Relaxed structures: CoNi3Si8

One point defect at a time was put into CoNi3Si8: Si vacancy (next to 2 Co, 2 Ni and 6 Si); Ni vacancy (site 2 of 2); Co interstitial. The perfect cell has 24 atoms. Its lattice was held, and the atoms relaxed.

A neutral Si vacancy (next to 2 Co, 2 Ni and 6 Si) in CoNi3Si8 (Pmmm), 24-atom cell, relaxed in PBEsol (VASP):
{"group": "Fmm2", "cell": {"a": 7.586, "b": 15.167, "c": 10.681}, "sites": [["Co", "8d", 0.2468, 0, 0.7511], ["Ni", "8b", 0.25, 0.25, 0.2509], ["Ni", "8c", 0, 0.1266, 0.5003], ["Ni", "8c", 0, 0.1271, 0.9987], ["Si", "4a", 0, 0, 0.3693], ["Si", "4a", 0, 0, 0.6253], ["Si", "4a", 0, 0, 0.8748], ["Si", "8c", 0, 0.2494, 0.3743], ["Si", "8c", 0, 0.2498, 0.6262], ["Si", "16e", 0.2469, 0.1218, 0.1255], ["Si", "16e", 0.2497, 0.1226, 0.3747]]}

A neutral Ni vacancy (site 2 of 2) in CoNi3Si8 (Pmmm), 24-atom cell, relaxed in PBEsol (VASP):
{"group": "Fmmm", "cell": {"a": 7.586, "b": 10.681, "c": 15.167}, "sites": [["Co", "8i", 0, 0, 0.2555], ["Ni", "4a", 0, 0, 0], ["Ni", "16j", 0.25, 0.25, 0.1222], ["Si", "16k", 0.25, 0.125, 0.25], ["Si", "16m", 0, 0.1215, 0.38], ["Si", "16m", 0, 0.1234, 0.1278], ["Si", "16o", 0.235, 0.1161, 0.5]]}

A neutral Co interstitial in CoNi3Si8 (Pmmm), 24-atom cell, relaxed in PBEsol (VASP):
25
Lattice="-3.7932 5.3407 0 -3.7932 -5.3407 0 3.7932 0 7.5833" pbc="T T T"
Si -3.794 -4.102 0
Si -3.794 -1.454 0
Si -3.794 1.239 0
Co -1.897 2.564 0.012
Si -3.794 3.887 0
Si -1.897 -1.48 1.824
Si -1.897 1.241 1.808
Ni -3.832 -0.109 1.901
Ni 0.039 -0.109 1.901
Si -5.69 1.278 1.893
Si -1.897 3.866 1.893
Co -1.897 -2.695 3.792
Si -3.864 -1.501 3.792
Si 0.071 -1.502 3.792
Ni -1.895 -0.066 3.792
Si -3.904 1.278 3.792
Si 0.111 1.278 3.792
Ni -1.896 2.491 3.792
Ni -3.832 -0.109 5.682
Ni 0.039 -0.109 5.682
Si 1.897 1.278 5.691
Si -1.897 3.866 5.691
Si -1.897 -1.48 5.76
Si -1.897 1.241 5.775
Co -1.897 2.564 7.571
